Crystal record: YSc6AlN8 (C2/m)

YSc6AlN8 was modelled from YSc6InN8 (C2/m; itself made from YSc3N4 by substitution) by replacing In by Al.

Structure relaxed by PBE in the program VASP. Relaxed separately: the machine-learned potential PET-OMat-S.

Computing times, on virtual CPUs of a shared server
Method | k-points | One run
PBE (VASP) | 6×6×3 | 4.8 min on 2 CPUs
PET-OMat-S | n/a | under 1 s on 1 CPU
One run is the wall time to compute the 16-atom cell from scratch, at fixed geometry with those k-points, plus any analysis of its bands, orbitals and charges, which differs between methods.

Band gap (eV): PBE gives 0.18
Formation energy (eV/atom): PBE gives −1.725, PET-OMat-S gives −1.782
Volume per atom (Å³): PBE gives 11.63, PET-OMat-S gives 11.63
Bulk modulus (GPa): PET-OMat-S gives 189

The PBE gap is so narrow that the bands may be crossed or inverted.

At 0 K, PET-OMat-S finds it unstable, with imaginary vibration at the zone centre (down to 154i cm⁻¹).

Monoclinic, C2/m (No. 12), with a = 10.120 Å, b = 4.566 Å, c = 8.979 Å, β = 116.3°
N 2b (0, 1/2, 0), 4i (0.2444, 0, 0.121), 4i (0.0012, 0, 0.769), 4i (0.2577, 0, 0.631), 2d (0, 1/2, 1/2)
Sc 4i (0.7468, 0, 0.120), 4i (0.4991, 0, 0.242), 4i (0.2471, 0, 0.368)
Y 2c (0, 0, 1/2)
Al 2a (0, 0, 0)

Y has 6 N at 2.28 to 2.41 Å; Sc has 6 N at 2.18 to 2.31 Å; Al has 6 N at 2.08 to 2.28 Å.